Relaxed structures: AsSbSe2Te

A second layer was laid on a sheet of AsSbSe2Te, in different stackings. The atoms and the in-plane lattice relaxed, and the threefold axis kept the layers from sliding.

A sheet of AsSbSe2Te, relaxed in PBE+D3(BJ) (GPAW):
5
Lattice="3.9499 0 0 -1.9749 3.4207 0 0 0 19.9213" pbc="T T F"
Se 0 2.28 6.483
Sb 1.975 1.14 8.085
Te 0 0 10.205
As 0 2.28 12.071
Se 1.975 1.14 13.443

A sheet of AsSbSe2Te, two layers, parallel, Se over Se, relaxed in PBE+D3(BJ) (GPAW):
10
Lattice="3.9475 0 0 -1.9738 3.4187 0 0 0 30.6394" pbc="T T F"
Se 1.974 1.14 6.63
Sb 0 0 8.232
Te 0 2.279 10.355
As 1.974 1.14 12.217
Se 0 0 13.595
Se 0 0 17.047
Sb 0 2.279 18.657
Te 1.974 1.14 20.771
As 0 0 22.64
Se 0 2.279 24.009

A sheet of AsSbSe2Te, two layers, turned 180°, Se over Se, relaxed in PBE+D3(BJ) (GPAW):
10
Lattice="3.9489 0 0 -1.9744 3.4198 0 0 0 30.6394" pbc="T T F"
Se 1.974 1.14 6.623
Sb 0 0 8.224
Te 0 2.28 10.345
As 1.974 1.14 12.204
Se 0 0 13.58
Se 0 0 17.061
Sb 1.974 1.14 18.67
Te 0 2.28 20.782
As 0 0 22.65
Se 1.974 1.14 24.017
